Relaxed structures: Rb2CuAgZn2Se4

A uniaxial stress strained Rb2CuAgZn2Se4 along [100]. Positive strain is tensile. Indices refer to the conventional cell of the ordered crystal (C2/m). The atoms and the rest of the lattice relaxed, so that the only stress is the imposed one.

Rb2CuAgZn2Se4 (C2/m), relaxed in r2SCAN:
{"group": "C2/m", "cell": {"a": 13.956, "b": 6.053, "c": 6.372, "beta": 91.48}, "sites": [["Ag", "2a", 0, 0, 0], ["Cu", "2b", 0, 0.5, 0], ["Rb", "4i", 0.2482, 0.5, 0.7572], ["Se", "4i", 0.1005, 0.5, 0.2837], ["Se", "4i", 0.1114, 0, 0.7002], ["Zn", "4h", 0, 0.249, 0.5]]}

Rb2CuAgZn2Se4 (C2/m), relaxed in r2SCAN+D3(BJ)-ATM:
{"group": "C2/m", "cell": {"a": 13.853, "b": 5.992, "c": 6.308, "beta": 91.45}, "sites": [["Ag", "2a", 0, 0, 0], ["Cu", "2b", 0, 0.5, 0], ["Rb", "4i", 0.2484, 0.5, 0.761], ["Se", "4i", 0.1026, 0.5, 0.2831], ["Se", "4i", 0.1133, 0, 0.7004], ["Zn", "4h", 0, 0.2492, 0.5]]}

Rb2CuAgZn2Se4 (C2/m), -0.8% uniaxial strain along [100], relaxed in r2SCAN:
{"group": "C2/m", "cell": {"a": 13.844, "b": 6.065, "c": 6.388, "beta": 91.32}, "sites": [["Ag", "2a", 0, 0, 0], ["Cu", "2b", 0, 0.5, 0], ["Rb", "4i", 0.2479, 0.5, 0.7576], ["Se", "4i", 0.1007, 0.5, 0.2832], ["Se", "4i", 0.1117, 0, 0.6996], ["Zn", "4h", 0, 0.2489, 0.5]]}

Rb2CuAgZn2Se4 (C2/m), -0.8% uniaxial strain along [100], relaxed in PBEsol:
{"group": "C2/m", "cell": {"a": 13.611, "b": 5.977, "c": 6.341, "beta": 91.03}, "sites": [["Ag", "2a", 0, 0, 0], ["Cu", "2b", 0, 0.5, 0], ["Rb", "4i", 0.2477, 0.5, 0.7567], ["Se", "4i", 0.1031, 0.5, 0.2815], ["Se", "4i", 0.1134, 0, 0.7013], ["Zn", "4h", 0, 0.249, 0.5]]}

Rb2CuAgZn2Se4 (C2/m), -1.6% uniaxial strain along [100], relaxed in r2SCAN:
{"group": "C2/m", "cell": {"a": 13.732, "b": 6.077, "c": 6.406, "beta": 91.14}, "sites": [["Ag", "2a", 0, 0, 0], ["Cu", "2b", 0, 0.5, 0], ["Rb", "4i", 0.2475, 0.5, 0.758], ["Se", "4i", 0.1009, 0.5, 0.2827], ["Se", "4i", 0.1121, 0, 0.6989], ["Zn", "4h", 0, 0.2488, 0.5]]}

Rb2CuAgZn2Se4 (C2/m), -1.6% uniaxial strain along [100], relaxed in PBEsol:
{"group": "C2/m", "cell": {"a": 13.501, "b": 5.99, "c": 6.359, "beta": 90.82}, "sites": [["Ag", "2a", 0, 0, 0], ["Cu", "2b", 0, 0.5, 0], ["Rb", "4i", 0.2472, 0.5, 0.7572], ["Se", "4i", 0.1033, 0.5, 0.2808], ["Se", "4i", 0.1138, 0, 0.7004], ["Zn", "4h", 0, 0.2489, 0.5]]}

Rb2CuAgZn2Se4 (C2/m), -2.4% uniaxial strain along [100], relaxed in r2SCAN:
{"group": "C2/m", "cell": {"a": 13.62, "b": 6.089, "c": 6.425, "beta": 90.96}, "sites": [["Ag", "2a", 0, 0, 0], ["Cu", "2b", 0, 0.5, 0], ["Rb", "4i", 0.2472, 0.5, 0.7584], ["Se", "4i", 0.101, 0.5, 0.2822], ["Se", "4i", 0.1123, 0, 0.6983], ["Zn", "4h", 0, 0.2487, 0.5]]}

Rb2CuAgZn2Se4 (C2/m), -2.4% uniaxial strain along [100], relaxed in PBEsol:
{"group": "C2/m", "cell": {"a": 13.392, "b": 6.002, "c": 6.379, "beta": 90.63}, "sites": [["Ag", "2a", 0, 0, 0], ["Cu", "2b", 0, 0.5, 0], ["Rb", "4i", 0.2469, 0.5, 0.7574], ["Se", "4i", 0.1034, 0.5, 0.2803], ["Se", "4i", 0.114, 0, 0.6998], ["Zn", "4h", 0, 0.2488, 0.5]]}

Rb2CuAgZn2Se4 (C2/m), -2.4% uniaxial strain along [100], relaxed in r2SCAN+D3(BJ)-ATM:
{"group": "C2/m", "cell": {"a": 13.521, "b": 6.027, "c": 6.364, "beta": 90.98}, "sites": [["Ag", "2a", 0, 0, 0], ["Cu", "2b", 0, 0.5, 0], ["Rb", "4i", 0.2475, 0.5, 0.7621], ["Se", "4i", 0.1031, 0.5, 0.2818], ["Se", "4i", 0.1142, 0, 0.6986], ["Zn", "4h", 0, 0.2488, 0.5]]}

Rb2CuAgZn2Se4 (C2/m), -2.4% uniaxial strain along [100], other dimensions held, relaxed in r2SCAN:
{"group": "C2/m", "cell": {"a": 13.621, "b": 6.054, "c": 6.372, "beta": 91.46}, "sites": [["Ag", "2a", 0, 0, 0], ["Cu", "2b", 0, 0.5, 0], ["Rb", "4i", 0.248, 0.5, 0.7603], ["Se", "4i", 0.1022, 0.5, 0.2838], ["Se", "4i", 0.1134, 0, 0.7002], ["Zn", "4h", 0, 0.2489, 0.5]]}

Rb2CuAgZn2Se4 (C2/m), -2.4% uniaxial strain along [100], other dimensions held, relaxed in PBEsol:
{"group": "C2/m", "cell": {"a": 13.392, "b": 5.965, "c": 6.324, "beta": 91.18}, "sites": [["Ag", "2a", 0, 0, 0], ["Cu", "2b", 0, 0.5, 0], ["Rb", "4i", 0.2477, 0.5, 0.7595], ["Se", "4i", 0.1047, 0.5, 0.282], ["Se", "4i", 0.1152, 0, 0.7018], ["Zn", "4h", 0, 0.249, 0.5]]}
